Relaxed structures: Si5C3Ge2

Hydrostatic pressure was applied to Si5C3Ge2. The atoms and the lattice relaxed at each pressure.

Si5C3Ge2 (Imm2), at 1.5 GPa, relaxed in LDA:
{"group": "Imm2", "cell": {"a": 3.086, "b": 3.585, "c": 25.349}, "sites": [["C", "2a", 0, 0, 0.7136], ["C", "2b", 0, 0.5, 0.7438], ["C", "2b", 0, 0.5, 0.9425], ["Ge", "2a", 0, 0, 0.1168], ["Ge", "2b", 0, 0.5, 0.5423], ["Si", "2a", 0, 0, 0.2842], ["Si", "2a", 0, 0, 0.4843], ["Si", "2a", 0, 0, 0.9093], ["Si", "2b", 0, 0.5, 0.1737], ["Si", "2b", 0, 0.5, 0.3396]]}

Si5C3Ge2 (Imm2), at 3 GPa, relaxed in LDA:
{"group": "Imm2", "cell": {"a": 3.074, "b": 3.57, "c": 25.281}, "sites": [["C", "2a", 0, 0, 0.7436], ["C", "2a", 0, 0, 0.9425], ["C", "2b", 0, 0.5, 0.7137], ["Ge", "2a", 0, 0, 0.5423], ["Ge", "2b", 0, 0.5, 0.1168], ["Si", "2a", 0, 0, 0.1736], ["Si", "2a", 0, 0, 0.3396], ["Si", "2b", 0, 0.5, 0.2842], ["Si", "2b", 0, 0.5, 0.4843], ["Si", "2b", 0, 0.5, 0.9094]]}

Si5C3Ge2 (Imm2), at 6 GPa, relaxed in LDA:
{"group": "Imm2", "cell": {"a": 3.049, "b": 3.543, "c": 25.155}, "sites": [["C", "2a", 0, 0, 0.7139], ["C", "2b", 0, 0.5, 0.7433], ["C", "2b", 0, 0.5, 0.9423], ["Ge", "2a", 0, 0, 0.1168], ["Ge", "2b", 0, 0.5, 0.5424], ["Si", "2a", 0, 0, 0.2841], ["Si", "2a", 0, 0, 0.4843], ["Si", "2a", 0, 0, 0.9095], ["Si", "2b", 0, 0.5, 0.1736], ["Si", "2b", 0, 0.5, 0.3396]]}
